Crystal record: Ti2S3Se (C2/m)

Ti2S3Se was built from Zr2S3Se (C2/m) by replacing Zr by Ti.

We optimised the atoms and lattice with plane-wave rev-vdW-DF2 in VASP, keeping the symmetry.

Computing times, on virtual CPUs of a shared AMD EPYC server
Method | k-points | One run
rev-vdW-DF2 (VASP) | 9×9×9 | 3.8 min on 12 CPUs
One run is the wall time to compute the 12-atom cell from scratch, at fixed geometry with those k-points, plus any analysis of its bands, orbitals and charges, which differs between methods.

The cell's proportions changed by 38% as it relaxed. The formation energy's elemental references include the S8 molecule. The density of states is a broadened average over interpolated bands, and can be 20% or more from the value at the Fermi level itself.

The crystal is monoclinic, C2/m (No. 12), with a = 12.979 Å, b = 3.412 Å, c = 11.839 Å, β = 117.0°. Its sites are S 4i (0.1267, 0, 0.2295), 4i (0.3728, 0, 0.0198), 4i (0.3721, 0, 0.5180); Se 4i (0.1133, 0, 0.7227); Ti 4i (0.2456, 0, 0.1215), 4i (0.2527, 0, 0.6240).

Property | rev-vdW-DF2
Formation energy (eV/atom) | −1.394
Volume per atom (Å³) | 19.45
Density of states within 0.4 eV of E_F (states/eV per atom) | 0.30

It has no band gap in rev-vdW-DF2, and the states at the Fermi level are mainly Ti d and S p. The tight-binding model GFN1-xTB disagrees on the density of states within 0.4 eV of E_F, giving 1.53 states/eV per atom.